Relaxed structures: Fe3As

One point defect at a time was put into Fe3As: Fe vacancy; Fe-on-As antisite. The perfect cell has 32 atoms. Its lattice was held, and the atoms relaxed.

Fe3As (Pm-3n), spin-polarized, relaxed in r2SCAN+rVV10:
{"group": "Pm-3n", "cell": {"a": 4.607}, "sites": [["As", "2a", 0, 0, 0], ["Fe", "6c", 0, 0.5, 0.25]]}

A neutral Fe vacancy in Fe3As (Pm-3n), 32-atom cell, spin-polarized, relaxed in r2SCAN:
{"group": "I-4m2", "cell": {"a": 9.251, "c": 9.251}, "sites": [["As", "8i", 0, 0.2442, 0.8836], ["As", "8i", 0, 0.2476, 0.3766], ["Fe", "2b", 0, 0, 0.5], ["Fe", "2c", 0, 0.5, 0.25], ["Fe", "2d", 0, 0.5, 0.75], ["Fe", "4e", 0, 0, 0.2383], ["Fe", "4f", 0, 0.5, 0.5001], ["Fe", "16j", 0.1245, 0.2515, 0.6276], ["Fe", "16j", 0.1253, 0.2533, 0.1281]]}

A neutral Fe vacancy in Fe3As (Pm-3n), 32-atom cell, spin-polarized, relaxed in PBEsol:
{"group": "I-4m2", "cell": {"a": 9.069, "c": 9.069}, "sites": [["As", "8i", 0, 0.243, 0.8831], ["As", "8i", 0, 0.2477, 0.3753], ["Fe", "2b", 0, 0, 0.5], ["Fe", "2c", 0, 0.5, 0.25], ["Fe", "2d", 0, 0.5, 0.75], ["Fe", "4e", 0, 0, 0.2361], ["Fe", "4f", 0, 0.5, 0.5003], ["Fe", "16j", 0.1247, 0.2513, 0.6272], ["Fe", "16j", 0.1256, 0.2522, 0.127]]}

A neutral Fe vacancy in Fe3As (Pm-3n), 32-atom cell, spin-polarized, relaxed in r2SCAN+rVV10:
{"group": "I-4m2", "cell": {"a": 9.213, "c": 9.213}, "sites": [["As", "8i", 0, 0.244, 0.8838], ["As", "8i", 0, 0.248, 0.3759], ["Fe", "2b", 0, 0, 0.5], ["Fe", "2c", 0, 0.5, 0.25], ["Fe", "2d", 0, 0.5, 0.75], ["Fe", "4e", 0, 0, 0.2376], ["Fe", "4f", 0, 0.5, 0.5001], ["Fe", "16j", 0.1245, 0.2513, 0.6275], ["Fe", "16j", 0.1254, 0.2528, 0.1278]]}

A neutral Fe-on-As antisite in Fe3As (Pm-3n), 32-atom cell, spin-polarized, relaxed in r2SCAN:
{"group": "Im-3", "cell": {"a": 9.251}, "sites": [["As", "6b", 0, 0, 0.5], ["As", "8c", 0.25, 0.25, 0.25], ["Fe", "2a", 0, 0, 0], ["Fe", "24g", 0, 0.2478, 0.1241], ["Fe", "24g", 0, 0.2484, 0.3744]]}

A neutral Fe-on-As antisite in Fe3As (Pm-3n), 32-atom cell, spin-polarized, relaxed in PBEsol:
{"group": "Im-3", "cell": {"a": 9.069}, "sites": [["As", "6b", 0, 0, 0.5], ["As", "8c", 0.25, 0.25, 0.25], ["Fe", "2a", 0, 0, 0], ["Fe", "24g", 0, 0.2483, 0.1237], ["Fe", "24g", 0, 0.2488, 0.3745]]}

A neutral Fe-on-As antisite in Fe3As (Pm-3n), 32-atom cell, spin-polarized, relaxed in r2SCAN+rVV10:
{"group": "Im-3", "cell": {"a": 9.213}, "sites": [["As", "6b", 0, 0, 0.5], ["As", "8c", 0.25, 0.25, 0.25], ["Fe", "2a", 0, 0, 0], ["Fe", "24g", 0, 0.248, 0.1242], ["Fe", "24g", 0, 0.2483, 0.3744]]}
